Relaxed structures: U2PN2

In U2PN2, every P atom was replaced by As or Sb. Each began in the structure of U2PN2, and the atoms and the lattice relaxed within its symmetry.

U2PN2 (P-3m1), spin-polarized, relaxed in OFR2 (VASP) (doubtful):
{"group": "P-3m1", "cell": {"a": 3.775, "c": 6.541}, "sites": [["N", "2d", "1/3", "2/3", 0.6318], ["P", "1a", 0, 0, 0], ["U", "2d", "1/3", "2/3", 0.2814]]}

U2PN2 (P-3m1), spin-polarized, relaxed in HSE06 (our DFT code) (doubtful):
{"group": "P-3m1", "cell": {"a": 3.805, "c": 6.59}, "sites": [["N", "2d", "1/3", "2/3", 0.6259], ["P", "1a", 0, 0, 0], ["U", "2d", "1/3", "2/3", 0.2857]]}

U2PN2 (P-3m1), spin-polarized, relaxed in HSE12 (our DFT code) (doubtful):
{"group": "P-3m1", "cell": {"a": 3.811, "c": 6.588}, "sites": [["N", "2d", "1/3", "2/3", 0.6253], ["P", "1a", 0, 0, 0], ["U", "2d", "1/3", "2/3", 0.2862]]}

U2AsN2 (P-3m1), spin-polarized, relaxed in HSE06 (our DFT code):
{"group": "P-3m1", "cell": {"a": 3.835, "c": 6.755}, "sites": [["As", "1a", 0, 0, 0], ["N", "2d", "1/3", "2/3", 0.6229], ["U", "2d", "1/3", "2/3", 0.2931]]}

U2SbN2 (P-3m1), spin-polarized, relaxed in LDA (VASP) (doubtful):
{"group": "P-3m1", "cell": {"a": 3.795, "c": 7.025}, "sites": [["N", "2d", "1/3", "2/3", 0.6153], ["Sb", "1a", 0, 0, 0], ["U", "2d", "1/3", "2/3", 0.3066]]}

U2SbN2 (P-3m1), spin-polarized, relaxed in OFR2 (VASP):
{"group": "P-3m1", "cell": {"a": 3.835, "c": 7.21}, "sites": [["N", "2d", "1/3", "2/3", 0.6214], ["Sb", "1a", 0, 0, 0], ["U", "2d", "1/3", "2/3", 0.3067]]}

U2SbN2 (P-3m1), spin-polarized, relaxed in r2SCAN (our DFT code):
{"group": "P-3m1", "cell": {"a": 3.887, "c": 7.341}, "sites": [["N", "2d", "1/3", "2/3", 0.6184], ["Sb", "1a", 0, 0, 0], ["U", "2d", "1/3", "2/3", 0.3103]]}

U2SbN2 (P-3m1), spin-polarized, relaxed in HSE06 (our DFT code):
{"group": "P-3m1", "cell": {"a": 3.877, "c": 7.279}, "sites": [["N", "2d", "1/3", "2/3", 0.6163], ["Sb", "1a", 0, 0, 0], ["U", "2d", "1/3", "2/3", 0.3111]]}

U2SbN2 (P-3m1), spin-polarized, relaxed in HSE12 (our DFT code):
{"group": "P-3m1", "cell": {"a": 3.883, "c": 7.286}, "sites": [["N", "2d", "1/3", "2/3", 0.6158], ["Sb", "1a", 0, 0, 0], ["U", "2d", "1/3", "2/3", 0.3116]]}
